Computed properties of GaAsS2Se2 (P2/m)

This crystal was derived from GaVS2Se2 (P2/m; itself made from SnSe2 by substitution) by replacing V by As.

Structure relaxed by PBE+D3(BJ) in the program VASP.

Computing times, on virtual CPUs of a shared server
Method | k-points | One run
PBE+D3(BJ) (VASP) | 7×12×7 | 2.7 min on 1 CPU
One run is the wall time to compute the 6-atom cell from scratch, at fixed geometry with those k-points, plus any analysis of its bands, orbitals and charges, which differs between methods.

A machine-learned potential finds that this structure, once disturbed, distorts and gains at least 71 meV per atom. The density of states is a broadened average over interpolated bands, and can be 20% or more from the value at the Fermi level itself. The formation energy's elemental references include the S8 molecule.

The crystal is monoclinic (P2/m). Its primitive cell in extended XYZ format, in Å:
6
Lattice="0 5.3006 0.346 3.5663 0 0 0 -0.4105 -6.36" pbc="T T T"
S 0 3.698 -3.927
S 0 1.192 -2.087
As 1.783 -0.205 -3.18
Ga 0 0 0
Se 1.783 1.241 -5.356
Se 1.783 3.649 -0.658

Property | PBE+D3(BJ)
Formation energy (eV/atom) | −0.192
Volume per atom (Å³) | 19.95
Density of states at E_F (states/eV per atom) | 0.53

It has no band gap in PBE+D3(BJ), and the states at the Fermi level are mainly S p and Se p.